Crystal record: RhCu5 (P-3m1)

This crystal was built from AgCu5 (P-3m1) by replacing Ag by Rh.

r2SCAN: meta-GGA DFT (VASP), gave the structure
MACE-MPA-0: machine-learned potential, relaxed for itself

Computing times, on virtual CPUs of a shared Intel Xeon server
Method | k-points | One run
r2SCAN (VASP) | 17×17×3 | not given
r2SCAN (GPAW) | 17×17×3 | 1.7 min on 8 CPUs
TM (VASP) | 17×17×3 | not given
LAK (VASP) | 17×17×3 | not given
MACE-MPA-0 | n/a | under 1 s on 1 CPU
PBEsol+DMFT (w2dynamics) | 26×26×4 | not given
One run is the wall time to compute the 6-atom cell from scratch, at fixed geometry with those k-points, plus any analysis of its bands, orbitals and charges, which differs between methods. DMFT's k-points and times are for primitive cells, which can have fewer atoms, and one run covers its bands and all the iterations of its loop.

The density of states is a broadened average over interpolated bands, and can be 20% or more from the value at the Fermi level itself.

The crystal is trigonal (P-3m1). Its primitive cell in POSCAR format:
RhCu5
1.0
2.5849 0 0
-1.2925 2.2386 0
0 0 12.4547
Cu Rh
5 1
Direct
0 0 0
0.3333 0.6667 0.1639
0.6667 0.3333 0.8361
0.3333 0.6667 0.6733
0.6667 0.3333 0.3267
0 0 0.5

Formation energy (eV/atom): r2SCAN gives 0.025, MACE-MPA-0 gives 0.026
Volume per atom (Å³): r2SCAN gives 12.01, MACE-MPA-0 gives 12.58
Bulk modulus (GPa): MACE-MPA-0 gives 146
Density of states at E_F (states/eV per atom): r2SCAN gives 0.53

It has no band gap in r2SCAN, and the states at the Fermi level are mainly Rh d and Cu d. Dynamical mean-field theory (PBEsol+DMFT in w2dynamics; U = 4.5 eV and J = 0.67 eV on Rh d) describes the paramagnet at 600 K. Such results depend on U and J. The paramagnet is a Fermi liquid. It has a mass enhancement of 1.1 and no large unscreened d moment.

At 0 K, MACE-MPA-0 finds no imaginary vibration at the zone centre. In r2SCAN it is unstable against its elements.